Computed properties of IrCuGe2 (Pnnm)

The starting structure is that of PtSi (Pnma), with Si replaced by Ge and Pt replaced by equal parts of Ir and Cu in one ordered arrangement.

Method
GPAW relaxed the cell in PBEsol, with GPAW's PBE PAW data sets, plane waves to 550 eV, Gaussian smearing of 0.1 eV. A copy was also relaxed with the machine-learned potential PET-MAD-S 1.6.

Computing times, on virtual CPUs of a shared server
Method | k-points | One run
PBEsol (GPAW) | 11×8×6 | 98 s on 8 CPUs
rSCAN (GPAW) | 11×8×6 | 3.8 min on 8 CPUs
PET-MAD-S 1.6 | n/a | under 1 s on 1 CPU
One run is the wall time to compute the 8-atom cell from scratch, at fixed geometry with those k-points, plus any analysis of its bands, orbitals and charges, which differs between methods.

The density of states is a broadened average over interpolated bands, and can be 20% or more from the value at the Fermi level itself.

Structure
The crystal is orthorhombic (Pnnm). Its primitive cell in POSCAR format:
IrCuGe2
1.0
3.757 0 0
0 5.0582 0
0 0 6.5658
Cu Ge Ir
2 4 2
Direct
0 0.25 0.75
0.5 0.75 0.25
0.5 0.004 0.9144
0 0.504 0.0856
0.5 0.496 0.5856
0 0.996 0.4144
0.5 0.25 0.25
0 0.75 0.75

Stability
At 0 K, PET-MAD-S 1.6 finds no imaginary vibration in a supercell of 64 atoms.

Properties
Property | Method and value
Formation energy (eV/atom) | PBEsol gives −0.184, PET-MAD-S 1.6 gives −0.188
Volume per atom (Å³) | PBEsol gives 15.60, PET-MAD-S 1.6 gives 15.78
Bulk modulus (GPa) | PET-MAD-S 1.6 gives 149
Density of states at E_F (states/eV per atom) | PBEsol gives 0.36

It has no band gap in PBEsol.